Relaxed structures: In2Al3As3Sb2

In In2Al3As3Sb2, every Sb atom was replaced by P or Bi. Each began in the structure of In2Al3As3Sb2, and the atoms and the lattice relaxed within its symmetry.

In2Al3As3Sb2 (Imm2), relaxed in AM05 (VASP):
{"group": "Imm2", "cell": {"a": 4.268, "b": 4.269, "c": 30.17}, "sites": [["Al", "2b", 0, 0.5, 0.2064], ["Al", "2b", 0, 0.5, 0.6022], ["Al", "2b", 0, 0.5, 0.795], ["As", "2a", 0, 0, 0.0583], ["As", "2a", 0, 0, 0.2509], ["As", "2a", 0, 0, 0.8384], ["In", "2b", 0, 0.5, 0.0065], ["In", "2b", 0, 0.5, 0.39], ["Sb", "2a", 0, 0, 0.4482], ["Sb", "2a", 0, 0, 0.6542]]}

In2Al3As3Bi2 (Imm2), relaxed in AM05 (VASP):
{"group": "Imm2", "cell": {"a": 4.314, "b": 4.315, "c": 30.694}, "sites": [["Al", "2a", 0, 0, 0.2088], ["Al", "2a", 0, 0, 0.6013], ["Al", "2a", 0, 0, 0.7948], ["As", "2b", 0, 0.5, 0.0584], ["As", "2b", 0, 0.5, 0.2521], ["As", "2b", 0, 0.5, 0.8369], ["Bi", "2b", 0, 0.5, 0.4476], ["Bi", "2b", 0, 0.5, 0.655], ["In", "2a", 0, 0, 0.0078], ["In", "2a", 0, 0, 0.3873]]}
